Relaxed structures: In5NP4

One point defect at a time was put into In5NP4: N-on-P antisite; In-on-P antisite; In vacancy (next to 1 N). The perfect cell has 30 atoms. Its lattice was held, and the atoms relaxed.

A neutral N-on-P antisite in In5NP4 (I-4), 30-atom cell, relaxed in r2SCAN:
30
Lattice="-9.0282 0 0 0 -9.0282 0 -4.5141 4.5141 8.5812" pbc="T T T"
In -3.757 -7.47 0.184
In -5.437 -1.854 0.329
P -8.097 -7.061 1.441
P -2.743 -5.423 1.413
N -6.395 -3.579 1.444
P -0.833 -1.881 1.426
N -4.549 -0.108 1.44
In -4.743 -4.421 2.688
In -2.858 -0.839 2.678
In -6.155 0.791 2.683
In -8.019 -2.966 2.892
In -9.89 -6.118 3.037
N -8.987 -4.489 4.237
P -5.466 -6.345 4.251
P -3.635 -2.69 4.257
P -7.085 -0.988 4.273
P -10.902 0.912 4.283
In -10.638 -3.695 5.501
In -7.43 -5.336 5.555
In -8.999 -0.052 5.688
In -3.715 1.681 5.89
In -5.234 -1.604 5.964
P -6.396 -3.584 7.147
P -9.992 -1.845 7.19
N -4.448 0.058 7.208
P -8.158 1.839 7.188
P -11.623 3.582 7.182
In -6.151 0.808 8.399
In -13.515 -4.462 8.568
In -11.799 -0.572 8.573

A neutral N-on-P antisite in In5NP4 (I-4), 30-atom cell, relaxed in PBEsol:
30
Lattice="-8.9842 0 0 0 -8.9842 0 -4.4921 4.4921 8.5474" pbc="T T T"
In -3.74 -7.436 0.185
In -5.412 -1.847 0.329
P -8.058 -7.027 1.435
P -2.73 -5.397 1.406
N -6.365 -3.561 1.438
P -0.83 -1.87 1.422
N -4.528 -0.109 1.433
In -4.722 -4.4 2.676
In -2.846 -0.835 2.667
In -6.126 0.784 2.67
In -7.979 -2.952 2.88
In -9.842 -6.088 3.026
P -5.437 -6.317 4.233
N -8.943 -4.466 4.218
P -3.62 -2.678 4.242
P -7.047 -0.986 4.258
P -10.849 0.906 4.267
In -7.393 -5.31 5.531
In -10.584 -3.677 5.477
In -8.953 -0.053 5.666
In -5.205 -1.593 5.946
In -3.696 1.674 5.868
P -6.367 -3.565 7.116
P -9.945 -1.838 7.165
N -4.425 0.06 7.182
P -8.121 1.833 7.16
P -11.562 3.568 7.151
In -6.122 0.806 8.366
In -13.45 -4.439 8.532
In -11.741 -0.567 8.541

A neutral In-on-P antisite in In5NP4 (I-4), 30-atom cell, relaxed in r2SCAN:
30
Lattice="-9.0282 0 0 0 -9.0282 0 -4.5141 4.5141 8.5812" pbc="T T T"
In -9.05 -0.032 0.055
In -3.674 -7.335 0.212
In -5.043 -1.604 0.162
In -6.501 -3.629 1.338
P -8.112 -7.133 1.383
P -2.602 -5.387 1.437
N -4.456 0.062 1.445
P -0.952 -1.911 1.471
In -6.145 0.835 2.617
In -2.861 -0.768 2.709
In -9.803 -6.161 3.05
In -4.325 -4.344 2.977
In -8.357 -2.976 3.194
P -5.399 -6.312 4.2
P -7.222 -0.893 4.198
P -10.907 0.95 4.302
N -9.119 -4.595 4.414
P -3.494 -2.542 4.45
In -7.351 -5.304 5.494
In -10.681 -3.826 5.699
In -9.056 -0.022 5.718
In -5.453 -1.65 5.823
In -3.755 1.638 5.875
N -4.644 -0.018 6.998
P -8.017 1.86 7.053
P -6.39 -3.608 7.159
P -9.93 -1.915 7.164
P -11.668 3.47 7.296
In -12.044 -0.853 8.166
In -6.124 0.807 8.37

A neutral In-on-P antisite in In5NP4 (I-4), 30-atom cell, relaxed in PBEsol:
30
Lattice="-8.9842 0 0 0 -8.9842 0 -4.4921 4.4921 8.5474" pbc="T T T"
In -9.006 -0.034 0.059
In -3.651 -7.294 0.221
In -5.002 -1.59 0.175
In -6.485 -3.615 1.316
P -8.071 -7.093 1.379
P -2.579 -5.356 1.432
N -4.434 0.069 1.448
P -0.959 -1.905 1.465
In -6.114 0.842 2.611
In -2.849 -0.761 2.707
In -4.304 -4.301 2.942
In -9.75 -6.128 3.038
In -8.335 -2.948 3.177
P -5.365 -6.264 4.176
P -7.186 -0.89 4.17
P -10.851 0.95 4.285
N -9.069 -4.568 4.396
P -3.468 -2.53 4.444
In -7.31 -5.277 5.471
In -10.631 -3.826 5.688
In -9.014 -0.03 5.693
In -5.432 -1.651 5.795
In -3.741 1.632 5.848
N -4.623 -0.021 6.962
P -7.981 1.845 7.023
P -6.362 -3.593 7.137
P -9.88 -1.912 7.141
P -11.607 3.43 7.289
In -11.992 -0.869 8.119
In -6.093 0.8 8.331

A neutral In vacancy (next to 1 N) in In5NP4 (I-4), 30-atom cell, spin-polarized, relaxed in r2SCAN:
29
Lattice="-9.0282 0 0 0 -9.0282 0 -4.5141 4.5141 8.5812" pbc="T T T"
In -5.285 -1.581 0.053
P -3.679 -7.675 0.188
P -2.763 -5.72 1.224
P -0.852 -1.74 1.153
N -4.436 0.262 1.283
P -8.079 -7.213 1.414
P -6.291 -3.522 1.398
In -2.734 -0.779 2.58
In -6.137 0.799 2.734
In -4.434 -4.575 2.8
In -8.224 -2.798 2.915
In -9.854 -6.204 2.953
N -9.038 -4.496 4.092
P -3.475 -2.644 4.183
P -5.373 -6.393 4.312
P -10.799 0.842 4.319
P -6.981 -1.069 4.385
In -7.375 -5.179 5.433
In -10.556 -3.729 5.475
In -8.877 -0.085 5.778
In -3.659 1.54 5.907
In -5.155 -1.988 6.1
P -8.015 1.932 7.088
P -11.668 3.617 7.059
N -4.412 -0.108 7.159
P -9.717 -2.05 7.332
In -4.647 -4.16 8.144
In -6.1 0.713 8.331
In -11.778 -0.828 8.443

A neutral In vacancy (next to 1 N) in In5NP4 (I-4), 30-atom cell, spin-polarized, relaxed in PBEsol (doubtful):
29
Lattice="-8.9842 0 0 0 -8.9842 0 -4.4921 4.4921 8.5474" pbc="T T T"
In -5.277 -1.556 0.068
P -3.64 -7.645 0.171
P -0.845 -1.738 1.149
P -2.734 -5.7 1.219
N -4.413 0.254 1.277
P -8.066 -7.193 1.38
P -6.264 -3.507 1.391
In -2.729 -0.771 2.561
In -6.115 0.801 2.698
In -4.402 -4.543 2.783
In -9.792 -6.16 2.95
In -8.179 -2.777 2.911
N -8.955 -4.467 4.116
P -3.447 -2.627 4.173
P -5.347 -6.353 4.295
P -10.746 0.844 4.297
P -6.941 -1.047 4.358
In -7.334 -5.2 5.426
In -10.498 -3.706 5.472
In -8.834 -0.077 5.749
In -3.638 1.532 5.888
In -5.137 -1.962 6.051
P -11.637 3.611 7.041
N -4.391 -0.12 7.125
P -7.98 1.926 7.087
P -9.648 -2.039 7.304
In -4.699 -4.156 8.089
In -6.065 0.694 8.312
In -11.716 -0.832 8.406
